Relaxed structures: SnSi6C

In SnSi6C, one Sn atom in 4 was replaced by Mg or Al. All runs used one cell of 32 atoms, in which the atoms and the lattice relaxed.

SnSi6C (P1), relaxed in PBEsol (VASP):
32
Lattice="-6.1243 -5.525 -0.0218 -5.0276 1.8352 -6.4717 1.126 -7.4059 -6.4959" pbc="T T T"
Si -5.507 -7.44 -11.754
C -5.033 -5.591 -10.955
Si -9.291 -7.426 -10.604
Si -3.159 -5.592 -10.594
Si -8.421 -9.267 -9.486
Si -2.289 -7.434 -9.476
Si -8.428 -5.575 -9.475
Si -6.085 -9.162 -9.391
Si -6.092 -5.471 -9.38
Sn -5.553 -11.005 -7.685
Sn -5.56 -7.313 -7.674
Sn -5.568 -3.622 -7.662
Si -3.027 -7.423 -7.274
Si -9.166 -5.565 -7.273
Si -3.034 -3.732 -7.263
Si -2.734 -9.274 -5.921
Si -2.742 -5.582 -5.909
Si -8.88 -3.724 -5.908
Si -2.749 -1.891 -5.898
Si -6.618 -7.418 -5.281
Si -0.487 -5.584 -5.271
Si -6.625 -3.726 -5.27
C -6.137 -9.259 -4.493
C -6.144 -5.568 -4.482
C -6.152 -1.876 -4.47
Si -4.271 -5.569 -4.121
Si -4.278 -1.878 -4.109
Si -3.408 -3.719 -2.991
Si -7.204 -5.448 -2.907
Si -1.072 -3.614 -2.896
Sn -0.547 -1.766 -1.179
Si -4.145 -3.709 -0.79

Mg substituting for Sn in SnSi6C (P1), 1 in 4, relaxed in PBEsol (VASP):
32
Lattice="-6.1172 -5.306 -0.0253 -5.0338 1.772 -6.6526 1.0898 -7.0788 -6.627" pbc="T T T"
Si -5.635 -7.018 -12.031
C -5.149 -5.313 -11.107
Si -9.364 -7.068 -10.869
Si -3.278 -5.3 -10.817
Si -6.121 -9.301 -9.725
Si -8.443 -8.855 -9.692
Si -2.313 -7.063 -9.684
Si -8.483 -5.308 -9.675
Si -6.165 -5.452 -9.518
Sn -5.633 -7.401 -7.876
Sn -5.635 -3.506 -7.911
Mg -4.956 -10.639 -7.511
Si -3.103 -7.089 -7.489
Si -9.317 -5.28 -7.498
Si -3.1 -3.541 -7.472
Si -2.742 -5.318 -6.064
Si -2.811 -1.753 -6.068
Si -2.84 -8.832 -6.029
Si -8.974 -3.542 -6.045
Si -6.669 -7.088 -5.451
Si -6.665 -3.563 -5.547
Si -0.472 -5.314 -5.426
C -6.19 -1.767 -4.654
C -6.147 -5.319 -4.635
C -6.208 -8.808 -4.542
Si -4.272 -5.32 -4.268
Si -4.315 -1.752 -4.266
Si -7.188 -4.873 -3.086
Si -3.523 -3.525 -3.038
Si -1.165 -3.406 -2.96
Sn -0.71 -1.499 -1.201
Si -3.39 -3.532 -0.722

Al substituting for Sn in SnSi6C (P1), 1 in 4, relaxed in PBEsol (VASP):
32
Lattice="-6.1363 -5.3246 -0.0297 -5.0443 1.767 -6.6198 1.0911 -7.1064 -6.6066" pbc="T T T"
Si -5.567 -7.104 -12.009
C -5.121 -5.364 -11.116
Si -9.329 -7.108 -10.83
Si -3.243 -5.34 -10.815
Si -6.15 -9.382 -9.727
Si -8.455 -8.913 -9.661
Si -2.318 -7.08 -9.623
Si -8.468 -5.333 -9.642
Si -6.14 -5.459 -9.512
Sn -5.618 -7.415 -7.846
Sn -5.558 -3.569 -7.843
Al -5.521 -10.641 -7.565
Si -9.256 -5.303 -7.458
Si -3.074 -7.131 -7.429
Si -3.023 -3.558 -7.423
Si -2.771 -8.904 -6.015
Si -2.775 -5.346 -6.02
Si -8.921 -3.54 -6.04
Si -2.76 -1.763 -6.029
Si -6.646 -3.552 -5.477
Si -6.637 -7.112 -5.42
Si -0.536 -5.337 -5.348
C -6.147 -5.306 -4.603
C -6.129 -1.788 -4.602
C -6.182 -8.868 -4.515
Si -4.274 -5.321 -4.227
Si -4.254 -1.764 -4.224
Si -7.241 -4.84 -3.1
Si -3.413 -3.544 -3.028
Si -1.083 -3.452 -2.892
Sn -0.614 -1.49 -1.217
Si -4.206 -3.546 -0.846
